Relaxed structures: MnFe3PtNi3

In MnFe3PtNi3, a fraction x of the Mn atoms was replaced by Co. Every composition used one cell of 16 atoms with 2 of these sites, and the atoms and the lattice relaxed.

MnCoFe6Pt2Ni6 (Cm), spin-polarized, relaxed in r2SCAN:
{"group": "Cm", "cell": {"a": 10.279, "b": 5.217, "c": 8.802, "beta": 125.22}, "sites": [["Co", "2a", 0.003, 0, 0.9995], ["Fe", "2a", 0.4955, 0, 0.5008], ["Fe", "2a", 0.4972, 0, 0.0012], ["Fe", "4b", 0.2398, 0.2372, 0.242], ["Fe", "4b", 0.2614, 0.2459, 0.7592], ["Mn", "2a", 0.004, 0, 0.4987], ["Ni", "2a", 0.2469, 0, 0.9957], ["Ni", "2a", 0.2538, 0, 0.5039], ["Ni", "4b", 0.0033, 0.2475, 0.7511], ["Ni", "4b", 0.4963, 0.2499, 0.2477], ["Pt", "2a", 0.2468, 0.5, 0.4972], ["Pt", "2a", 0.2511, 0.5, 0.0031]]}

CoFe3PtNi3 (Cm), spin-polarized, relaxed in PBEsol:
{"group": "Cm", "cell": {"a": 8.75, "b": 5.034, "c": 4.398, "beta": 109.63}, "sites": [["Co", "2a", 0.0037, 0, 0.0062], ["Fe", "2a", 0.4963, 0, 0.9915], ["Fe", "4b", 0.2498, 0.2426, 0.0009], ["Ni", "2a", 0.2489, 0, 0.4991], ["Ni", "4b", 0.0003, 0.2474, 0.4995], ["Pt", "2a", 0.2509, 0.5, 0.5022]]}

CoFe3PtNi3 (Cm), spin-polarized, relaxed in r2SCAN:
{"group": "Cm", "cell": {"a": 8.832, "b": 5.12, "c": 4.431, "beta": 109.41}, "sites": [["Co", "2a", 0.4955, 0.5, 0.9941], ["Fe", "2a", 0.0037, 0.5, 0.0096], ["Fe", "4b", 0.2503, 0.2569, 0.9983], ["Ni", "2a", 0.2512, 0.5, 0.4982], ["Ni", "4b", 0.4998, 0.2536, 0.5011], ["Pt", "2a", 0.2495, 0, 0.4992]]}
